W6Fe6C (Fd-3m)

The starting structure is Materials Project mp-624243.

VASP relaxed the atoms and the lattice in PBE, with PBE PAW potentials (C, Fe_pv, W_sv), a 520 eV cutoff, Gaussian smearing of 0.1 eV and 4×4×4 k-points along the computed cell's own vectors. The spins are collinear and spin–orbit coupling is left out, so no moment has an orbital part. An atom's moment is the part within a sphere round it, so the atoms' moments needn't add up to the cell's. In a test, such moments on V to Ni lay typically 0.2 to 0.4 μB from measured ordered moments. In a test, a search of spin orders like the one below ended with antiparallel spins for three in four known antiferromagnets, and with parallel ones for seven in eight ferromagnets.

Computing times, on virtual CPUs of a shared Intel Xeon server
Method | k-points | Work | Runs | Total CPU time
PBE (VASP) | 4×4×4 | 1 cell of 26 atoms, relaxed | 4 | 18 h
A total includes any relaxation, mostly from another method's geometry, and further runs for band edges, spin states, other properties or references, whose cells and meshes can differ.

The PBE formation energy is against the pure elements, each relaxed by the same method, and has no fitted corrections. In a test on known compounds, such values lay typically 0.05 eV per atom from measured enthalpies, and over 0.18 in one case of ten. It doesn't show whether the crystal is stable against other compounds.

The crystal is cubic, Fd-3m (No. 227, origin choice 1), with a = 10.905 Å. These and the sites are of the conventional cell, and the computed one has 26 atoms.

Element | Site | Position | Spin moment in PBE (μB)
C | 8b | 0, 0, 1/2 | 0.00
Fe | 32e | 0.1712, 0.1712, 0.3288 | 0.29
Fe | 16c | 0.1250, 0.1250, 0.1250 | 0.62
W | 48f | 0, 0, 0.3017 | −0.03

Property | Method and value
Net spin moment of the 26-atom cell | PBE gives 4.37 μB
Formation energy | PBE gives −0.063 eV/atom
Volume | PBE gives 12.47 Å³ per atom

In PBE the state given has parallel spins, and no gap or one of under 0.1 eV. Its spins started with sizes of 3 μB on Fe. The crystal was first relaxed from a start with parallel spins, and two other patterns of signs were then tried at that geometry. The first state is the one given. The nearest other had antiparallel spins that cancel, and lay 4 meV per atom of Fe above it. So small a difference leaves the true order open. The relaxation kept the symmetry of the atoms and their starting spins. Any distortions of under 0.02 Å were then averaged out.

The measured lattice constant a is 10.93 Å (Crystallography Open Database entry 1530929, 1951; one of 2 reports), while PBE gives 10.905 Å.